Monoclinic NbHfPt2Se8 from first principles

This crystal was built from NbSnPt2S8 (C2/m; itself made from SnS2 by substitution) by replacing Sn by Hf, then replacing S by Se.

Method
We optimised the atoms and lattice with plane-wave r2SCAN+rVV10 in our DFT code, keeping the symmetry. We then ran the hybrid HSE06 (our DFT code) on the result. For comparison we relaxed it with rVV10 (our DFT code).

Computing times, on virtual CPUs of a shared Intel Xeon server
Method | k-points | One run
r2SCAN+rVV10 (our DFT code) | 9×5×9 | 2.7 min on 4 CPUs
r2SCAN+rVV10 (VASP) | 9×5×9 | not given
rVV10 (our DFT code) | 9×5×9 | 3.1 min on 2 CPUs
r2SCAN+SOC (our DFT code) | 9×5×9 | 4.6 min on 8 CPUs
HSE06 (our DFT code) | 9×5×9 | 3.5 min on 16 CPUs
HSEsol (our DFT code) | 9×5×9 | 3.1 min on 16 CPUs
One run is the wall time to compute the 12-atom cell from scratch, at fixed geometry with those k-points, plus any analysis of its bands, orbitals and charges, which differs between methods.

HSE06 tends to make a metal's bands too wide and its moments too large, so a GGA is often nearer to measurement. The density of states is a broadened average over interpolated bands, and can be 20% or more from the value at the Fermi level itself.

Properties
Formation energy (eV/atom): r2SCAN+rVV10 gives −0.824, rVV10 gives −0.663
Volume per atom (Å³): r2SCAN+rVV10 gives 22.74, rVV10 gives 23.43
Bulk modulus (GPa): rVV10 gives 42
Density of states within 0.4 eV of E_F (states/eV per atom): r2SCAN+rVV10 gives 0.26, HSE06 gives 0.20, rVV10 gives 0.34

It has no band gap in r2SCAN+rVV10, and the states at the Fermi level are mainly Nb d and Se p. It has none in HSE06 or HSEsol either. The tight-binding model GFN1-xTB has no result, as it relaxes the crystal to another structure.

Stability
At 0 K, rVV10 finds no imaginary vibration at the zone centre.

Structure
The crystal is monoclinic (C2/m). Its primitive cell in POSCAR format:
NbHfPt2Se8
1.0
0 3.6594 0
-1.5705 0 6.159
10.5824 -1.8297 5.991
Se Nb Hf Pt
8 1 1 2
Direct
0.3069 0.3605 0.6138
0.9325 0.4056 0.865
0.8067 0.8595 0.6134
0.4321 0.8961 0.8643
0.0675 0.5944 0.135
0.6931 0.6395 0.3862
0.5679 0.1039 0.1357
0.1933 0.1405 0.3866
0.5 0.5 0
0 0 0
0.7502 0.25 0.5004
0.2498 0.75 0.4996